Relaxed structures: PdNi3Ge2Si2

In PdNi3Ge2Si2, every Ni atom was replaced by Ti, Co or Pt. Each began in the structure of PdNi3Ge2Si2, and the atoms and the lattice relaxed within its symmetry.

PdTi3Ge2Si2 (Pm), relaxed in PBE (GPAW):
{"group": "Pm", "cell": {"a": 6.081, "b": 3.023, "c": 7.059, "beta": 90.66}, "sites": [["Ge", "1b", 0.3268, 0.5, 0.0367], ["Ge", "1b", 0.8168, 0.5, 0.4476], ["Pd", "1a", 0.4931, 0, 0.3104], ["Si", "1a", 0.1862, 0, 0.5467], ["Si", "1a", 0.6789, 0, 0.9652], ["Ti", "1a", 0.0127, 0, 0.192], ["Ti", "1b", 0.4996, 0.5, 0.691], ["Ti", "1b", 0.9859, 0.5, 0.8102]]}

PdCo3Ge2Si2 (Pm), relaxed in PBE (GPAW):
{"group": "Pm", "cell": {"a": 5.372, "b": 3.236, "c": 6.144, "beta": 90.78}, "sites": [["Co", "1a", 0.9956, 0, 0.8127], ["Co", "1b", 0.4984, 0.5, 0.2927], ["Co", "1b", 0.9925, 0.5, 0.2043], ["Ge", "1b", 0.2968, 0.5, 0.9439], ["Ge", "1b", 0.8331, 0.5, 0.5635], ["Pd", "1a", 0.4977, 0, 0.6901], ["Si", "1a", 0.1886, 0, 0.4101], ["Si", "1a", 0.6974, 0, 0.0827]]}

PdPt3Ge2Si2 (Pm), relaxed in PBE (GPAW):
{"group": "Pm", "cell": {"a": 5.728, "b": 3.658, "c": 6.14, "beta": 90.17}, "sites": [["Ge", "1b", 0.3169, 0.5, 0.0862], ["Ge", "1b", 0.8179, 0.5, 0.4139], ["Pd", "1a", 0.4961, 0, 0.3156], ["Pt", "1a", 0.9954, 0, 0.1875], ["Pt", "1b", 0.0013, 0.5, 0.8012], ["Pt", "1b", 0.5011, 0.5, 0.6973], ["Si", "1a", 0.1848, 0, 0.5846], ["Si", "1a", 0.6865, 0, 0.9138]]}

PdPt3Ge2Si2 (Pm), held on the lattice of PdNi3Ge2Si2, relaxed in PBE (GPAW):
{"group": "Pm", "cell": {"a": 5.399, "b": 3.446, "c": 5.906, "beta": 90.46}, "sites": [["Ge", "1b", 0.3311, 0.5, 0.917], ["Ge", "1b", 0.8281, 0.5, 0.5816], ["Pd", "1a", 0.5081, 0, 0.6822], ["Pt", "1a", 0.0077, 0, 0.8163], ["Pt", "1b", 0.4872, 0.5, 0.3132], ["Pt", "1b", 0.9884, 0.5, 0.1887], ["Si", "1a", 0.1747, 0, 0.4204], ["Si", "1a", 0.6746, 0, 0.0806]]}
